Relaxed structures: NpSeO5

The amount of N in a sheet of NpSeO5 was varied, by putting it in place of one O atom (site 3 of 3) in cells of 42, 28 and 14 atoms. In each cell the atoms and the in-plane lattice relaxed.

A sheet of NpSeO5, spin-polarized, relaxed in PBEsol+U (our DFT code):
14
Lattice="9.6355 0 0 0 4.2569 0 0 0 16.5212" pbc="T T F"
Se 2.409 2.452 6.724
O 5.492 4.233 6.661
O 8.961 4.233 6.661
O 2.409 4.12 7.163
O 1.063 2.089 7.712
O 3.754 2.089 7.712
Np 0 0 8.261
Np 4.818 0 8.261
O 5.881 2.168 8.809
O 8.572 2.168 8.809
O 7.227 0.137 9.358
Se 7.227 1.805 9.797
O 0.675 0.024 9.86
O 4.143 0.024 9.86

A sheet of NpSeO5, spin-polarized, relaxed in mBEEF (VASP):
14
Lattice="9.4044 0 0 0 4.3018 0 0 0 16.5212" pbc="T T F"
Se 2.351 2.475 6.618
O 5.485 4.289 6.693
O 8.622 4.289 6.693
O 2.351 4.119 7.073
O 1.001 2.088 7.576
O 3.701 2.088 7.576
Np 0 0 8.261
Np 4.702 0 8.261
O 5.703 2.213 8.945
O 8.403 2.213 8.945
O 7.053 0.183 9.448
O 0.783 0.013 9.829
O 3.919 0.013 9.829
Se 7.053 1.827 9.904

A sheet of NpSeO5, spin-polarized, relaxed in r2SCAN (VASP):
14
Lattice="9.5827 0 0 0 4.2493 0 0 0 16.5212" pbc="T T F"
O 5.48 4.22 6.646
O 8.894 4.22 6.646
Se 2.396 2.437 6.689
O 2.396 4.091 7.145
O 1.057 2.064 7.682
O 3.734 2.064 7.682
Np 0 0 8.261
Np 4.791 0 8.261
O 5.849 2.185 8.839
O 8.525 2.185 8.839
O 7.187 0.158 9.377
Se 7.187 1.812 9.832
O 0.689 0.029 9.875
O 4.103 0.029 9.875

N substituting for O (site 3 of 3) in a sheet of NpSeO5, 5% N, spin-polarized, relaxed in PBEsol (our DFT code):
28
Lattice="9.5585 0.0148 0 0.0129 8.3714 0 0 0 16.5212" pbc="T T F"
O 5.198 0.008 6.606
N 5.053 4.089 6.601
O 8.712 4.187 6.694
Se 2.473 6.568 6.742
O 8.69 8.346 6.691
Se 2.484 2.428 6.773
O 2.372 8.244 7.136
O 2.314 4.076 7.258
O 0.921 2.042 7.379
O 0.939 6.24 7.436
O 3.588 6.257 8.015
O 3.529 2.044 8.086
Np 0.013 0.003 8.197
Np 0.01 4.183 8.221
Np 4.772 0.013 8.307
Np 4.77 4.19 8.295
O 5.962 2.143 8.605
O 5.988 6.336 8.571
O 8.644 2.146 8.972
O 8.663 6.343 8.995
O 7.23 0.136 9.344
O 7.253 4.322 9.325
O 0.893 0.043 9.713
Se 7.171 1.802 9.777
O 0.845 4.199 9.763
Se 7.174 5.988 9.765
O 4.362 0.02 10.012
O 4.393 4.254 10.019

N substituting for O (site 3 of 3) in a sheet of NpSeO5, 10% N, spin-polarized, relaxed in PBEsol (our DFT code):
14
Lattice="9.6293 0.0284 0 0.0125 4.167 0 0 0 16.5212" pbc="T T F"
N 5.038 4.109 6.61
O 8.818 4.171 6.654
Se 2.534 2.402 6.813
O 2.34 4.059 7.258
O 0.956 2.039 7.409
O 3.554 2.058 8.161
Np 0.028 4.166 8.188
Np 4.797 0.016 8.311
O 6.036 2.143 8.516
O 8.71 2.156 8.932
O 7.312 0.143 9.287
O 0.827 0.026 9.742
Se 7.224 1.809 9.716
O 4.504 0.055 10.052

N substituting for O (site 3 of 3) in a sheet of NpSeO5, 10% N, spin-polarized, relaxed in HSE06 (our DFT code):
14
Lattice="9.5876 -0.0161 0 -0.0071 4.2667 0 0 0 16.5212" pbc="T T F"
O 8.882 4.218 6.598
Se 2.475 2.451 6.733
N 5.385 4.234 6.774
O 2.422 4.09 7.178
O 1.032 2.074 7.525
O 3.671 2.074 7.871
Np 9.578 4.247 8.162
Np 4.786 -0.003 8.335
O 8.52 2.167 8.763
O 5.853 2.182 8.889
O 7.188 0.161 9.363
O 0.69 0.027 9.731
Se 7.232 1.803 9.792
O 4.143 0.021 9.935
